Relaxed structures: Ta2NbC3

Films of Ta2NbC3 with (001) faces were cut to different thicknesses. Each has the bulk's composition, and bare surfaces. The in-plane lattice was held at the bulk's, and all atoms relaxed.

Ta2NbC3 (Cmcm), relaxed in PBEsol (VASP):
{"group": "Cmcm", "cell": {"a": 4.439, "b": 13.369, "c": 4.44}, "sites": [["C", "4c", 0, 0.085, 0.75], ["C", "4c", 0, 0.2509, 0.25], ["C", "4c", 0, 0.4162, 0.75], ["Nb", "4c", 0, 0.0821, 0.25], ["Ta", "4c", 0, 0.2507, 0.75], ["Ta", "4c", 0, 0.4184, 0.25]]}

The (001) surface of Ta2NbC3 (Cmcm), 4.4 Å film, relaxed in r2SCAN (VASP):
12
Lattice="7.0884 0.0009 0 -1.4073 4.2383 0 0 0 15.2199" pbc="T T F"
C 1.087 0.361 6.404
C 5.316 1.765 6.505
C 2.478 3.176 6.53
Ta 3.176 1.055 6.592
Ta 0.355 2.471 6.592
Nb 4.65 3.897 6.61
Nb 1.031 0.342 8.61
Ta 5.326 1.769 8.628
Ta 2.505 3.185 8.628
C 3.203 1.063 8.69
C 0.365 2.474 8.715
C 4.594 3.878 8.816

The (001) surface of Ta2NbC3 (Cmcm), 4.4 Å film, relaxed in PBEsol (VASP):
12
Lattice="7.0433 0.0001 0 -1.3988 4.2127 0 0 0 15.2199" pbc="T T F"
C 1.07 0.355 6.443
C 5.285 1.755 6.499
C 2.465 3.157 6.5
Ta 3.163 1.05 6.601
Ta 0.356 2.457 6.599
Nb 4.601 3.866 6.605
Nb 1.044 0.347 8.615
Ta 5.289 1.756 8.621
Ta 2.481 3.163 8.619
C 3.18 1.056 8.72
C 0.36 2.458 8.721
C 4.575 3.858 8.777

The (001) surface of Ta2NbC3 (Cmcm), 6.7 Å film, relaxed in r2SCAN (VASP):
18
Lattice="7.0884 0.0009 0 -1.4073 4.2383 0 0 0 17.4398" pbc="T T F"
C 1.083 0.36 6.38
C 5.314 1.764 6.415
C 2.478 3.176 6.419
Ta 3.193 1.06 6.642
Ta 0.364 2.474 6.635
Nb 4.617 3.886 6.634
Nb 1.031 0.342 8.72
C 3.21 1.066 8.72
Ta 5.373 1.784 8.72
C 0.377 2.478 8.72
Ta 2.466 3.172 8.72
C 4.582 3.874 8.72
Ta 3.193 1.06 10.798
Ta 0.364 2.474 10.805
Nb 4.617 3.886 10.806
C 5.314 1.764 11.025
C 2.478 3.176 11.021
C 1.083 0.36 11.06

The (001) surface of Ta2NbC3 (Cmcm), 6.7 Å film, relaxed in PBEsol (VASP):
18
Lattice="7.0433 0.0001 0 -1.3988 4.2127 0 0 0 17.4398" pbc="T T F"
C 1.071 0.355 6.395
C 5.283 1.754 6.424
C 2.465 3.157 6.425
Ta 3.173 1.054 6.648
Ta 0.359 2.458 6.643
Nb 4.588 3.862 6.643
Nb 1.034 0.343 8.72
C 3.187 1.058 8.72
Ta 5.326 1.769 8.72
C 0.369 2.461 8.72
Ta 2.454 3.154 8.72
C 4.561 3.853 8.72
Ta 3.173 1.054 10.792
Ta 0.359 2.458 10.797
Nb 4.588 3.862 10.796
C 1.071 0.355 11.045
C 5.283 1.754 11.016
C 2.465 3.157 11.015

The (001) surface of Ta2NbC3 (Cmcm), 8.9 Å film, relaxed in r2SCAN (VASP):
24
Lattice="7.0884 0.0009 0 -1.4073 4.2383 0 0 0 19.6598" pbc="T T F"
C 1.078 0.358 6.415
C 5.319 1.766 6.435
C 2.478 3.176 6.438
Ta 3.196 1.061 6.622
Ta 0.361 2.473 6.612
Nb 4.615 3.885 6.61
C 4.592 3.878 8.642
C 3.216 1.068 8.66
C 0.361 2.473 8.653
Nb 1.058 0.351 8.794
Ta 5.358 1.779 8.786
Ta 2.457 3.169 8.788
Ta 3.224 1.071 10.871
Ta 0.323 2.46 10.873
Nb 4.623 3.888 10.865
C 1.089 0.362 11.018
C 5.32 1.766 11.007
C 2.465 3.171 11
Nb 1.066 0.354 13.05
Ta 5.32 1.766 13.048
Ta 2.485 3.178 13.038
C 3.203 1.064 13.222
C 0.362 2.473 13.225
C 4.603 3.881 13.245

The (001) surface of Ta2NbC3 (Cmcm), 8.9 Å film, relaxed in PBEsol (VASP):
24
Lattice="7.0433 0.0001 0 -1.3988 4.2127 0 0 0 19.6598" pbc="T T F"
C 1.068 0.355 6.436
C 5.286 1.755 6.453
C 2.465 3.157 6.454
Ta 3.176 1.055 6.636
Ta 0.358 2.458 6.63
Nb 4.586 3.862 6.629
C 3.191 1.06 8.675
C 0.358 2.458 8.672
C 4.568 3.855 8.662
Nb 1.053 0.35 8.791
Ta 5.316 1.765 8.784
Ta 2.448 3.152 8.786
Ta 3.196 1.061 10.874
Ta 0.329 2.448 10.876
Nb 4.591 3.863 10.868
C 1.077 0.357 10.997
C 5.286 1.755 10.988
C 2.453 3.153 10.985
Nb 1.058 0.351 13.03
Ta 5.286 1.755 13.03
Ta 2.469 3.158 13.023
C 3.179 1.056 13.206
C 0.359 2.458 13.207
C 4.576 3.858 13.224
